Relaxed structures: W2Mo5

Films of W2Mo5 with (110) faces were cut to different thicknesses. Each has the bulk's composition, and bare surfaces. Indices refer to the conventional cell of the ordered crystal (C2/m). On the cubic axes of the simpler crystal in which Mo and W aren't told apart, (110) is of the type {431}. The in-plane lattice was held at the bulk's, and all atoms relaxed.

W2Mo5 (C2/m), relaxed in PBE (VASP):
{"group": "C2/m", "cell": {"a": 18.2, "b": 4.475, "c": 2.749, "beta": 95.78}, "sites": [["Mo", "2b", 0, 0.5, 0], ["Mo", "4i", 0.0714, 0, 0.7163], ["Mo", "4i", 0.2142, 0, 0.1412], ["W", "4i", 0.1428, 0.5, 0.4286]]}

The (110) surface of W2Mo5 (C2/m), 4.3 Å film, relaxed in PBE (VASP):
7
Lattice="2.7494 0 0 -0.9159 9.3261 0 0 0 16.7236" pbc="T T F"
Mo 1.705 1.234 6.772
Mo -0.061 3.729 7.263
W 0.948 6.287 7.745
Mo 1.833 8.789 8.362
W 0.885 1.965 8.979
Mo 1.895 4.523 9.461
Mo 0.128 7.018 9.952

The (110) surface of W2Mo5 (C2/m), 8.7 Å film, relaxed in PBE (VASP):
14
Lattice="2.7494 0 0 -0.9159 9.3261 0 0 0 21.0675" pbc="T T F"
Mo 1.824 1.343 6.685
Mo -0.077 3.791 7.205
W 0.933 6.275 7.817
Mo 1.831 8.77 8.307
W 0.935 1.966 8.985
Mo 1.83 4.493 9.58
Mo 0.013 7.017 10.232
Mo 1.82 0.163 10.836
Mo 0.004 2.687 11.488
W 0.899 5.213 12.082
Mo 1.836 7.735 12.761
W 0.901 0.904 13.25
Mo 1.911 3.388 13.862
Mo 0.01 5.836 14.382

The (110) surface of W2Mo5 (C2/m), 13.0 Å film, relaxed in PBE (VASP):
21
Lattice="2.7494 0 0 -0.9159 9.3261 0 0 0 25.4113" pbc="T T F"
Mo 1.816 1.337 6.682
Mo -0.064 3.779 7.212
W 0.906 6.279 7.822
Mo 1.825 8.775 8.299
W 0.923 1.977 8.981
Mo 1.825 4.498 9.594
Mo 0.022 7.007 10.207
Mo 1.849 0.175 10.826
Mo -0.014 2.699 11.479
W 0.914 5.218 12.087
Mo 1.833 7.716 12.706
W 0.919 0.888 13.324
Mo 1.847 3.407 13.933
Mo -0.016 5.931 14.586
Mo 0.896 8.425 15.204
Mo 0.009 1.608 15.818
W 0.91 4.129 16.43
Mo 1.842 6.657 17.112
W 0.012 9.153 17.59
Mo 1.897 2.327 18.199
Mo 0.018 4.769 18.73
